Magnetic moments of Co5AgF12 (Cmmm)

The starting structure is that of LiCu5F12 (Cmmm), with Cu replaced by Co, and Li replaced by Ag.

VASP relaxed the atoms and the lattice in PBE+U, with PBE PAW potentials (F, Co, Ag), a 520 eV cutoff, Gaussian smearing of 0.05 eV, U = 3.32 eV on Co d and 5×5×2 k-points along the computed cell's own vectors. r2SCAN was run once at that geometry, with no U, from the same starting spins. The spins are collinear and spin–orbit coupling is left out, so no moment has an orbital part. An atom's moment is the part within a sphere round it, so the atoms' moments needn't add up to the cell's. In a test, such moments on V to Ni lay typically 0.2 to 0.4 μB from measured ordered moments. In a test, a search of spin orders like the one below ended with antiparallel spins for three in four known antiferromagnets, and with parallel ones for seven in eight ferromagnets.

Computing times, on virtual CPUs of a shared Intel Xeon server
Method | k-points | Work | Runs | Total CPU time
PBE+U (VASP) | 5×5×2 | 1 cell of 18 atoms, relaxed | 15 | 16 h
r2SCAN (VASP) | 5×5×2 | 1 cell of 18 atoms, fixed geometry | 1 | 1.9 h
A total includes any relaxation, mostly from another method's geometry, and further runs for band edges, spin states, other properties or references, whose cells and meshes can differ.

In a metal, r2SCAN tends to overstate moments. The PBE+U formation energy is against the pure elements, each relaxed by the same method but with no U on Co. It includes the fitted corrections of Wang et al. (2021) that the Materials Project uses: −0.462 eV for each F and −1.638 eV for each Co. In a test on known compounds, such values lay typically 0.05 eV per atom from measured enthalpies, and over 0.18 in one case of ten. It doesn't show whether the crystal is stable against other compounds.

The crystal is orthorhombic (Cmmm). Its 18-atom cell in fractional coordinates:
a, b, c = 4.786, 4.786, 9.852 Å; α, β, γ = 90°, 90°, 90.21°
F 0.1963 0.1963 0.5
F 0.207 0.207 0.1882
F 0.207 0.207 0.8118
F 0.6963 0.3037 0.3384
F 0.6963 0.3037 0.6616
F 0.6789 0.3211 0
F 0.3211 0.6789 0
F 0.3037 0.6963 0.3384
F 0.3037 0.6963 0.6616
F 0.793 0.793 0.1882
F 0.793 0.793 0.8118
F 0.8037 0.8037 0.5
Co 0 0 0.3396
Co 0 0 0.6604
Co 0.5 0.5 0.1744
Co 0.5 0.5 0.5
Co 0.5 0.5 0.8256
Ag 0 0 0

Spin moments in μB, in the same order of atoms:
PBE+U: −0.02 0.03 0.03 0.02 0.02 0.08 0.08 0.02 0.02 0.03 0.03 −0.02 −2.80 −2.80 2.84 2.79 2.84 0.25
r2SCAN: −0.03 0.02 0.02 0.03 0.03 0.07 0.07 0.03 0.03 0.02 0.02 −0.03 −2.80 −2.80 2.86 2.77 2.86 0.06

Property | Method and value
Net spin moment of the 18-atom cell | PBE+U gives 3.51 μB, r2SCAN gives 3.25 μB
Formation energy | PBE+U gives −2.201 eV/atom
Volume | PBE+U gives 12.53 Å³ per atom

In PBE+U the state given has antiparallel spins that don't cancel, and no gap or one of under 0.1 eV. Its spins started with sizes of 4 μB on Co. The crystal was first relaxed from a start with parallel spins, and two other patterns of signs were then tried at that geometry. The lower lay 6 meV per atom of Co below the first state, so it was relaxed in its turn and is the one given. The first had parallel spins, with a net moment of 16.00 μB for this cell. So small a difference leaves the true order open. The relaxation kept the symmetry of the atoms and their starting spins. Any distortions of under 0.02 Å were then averaged out.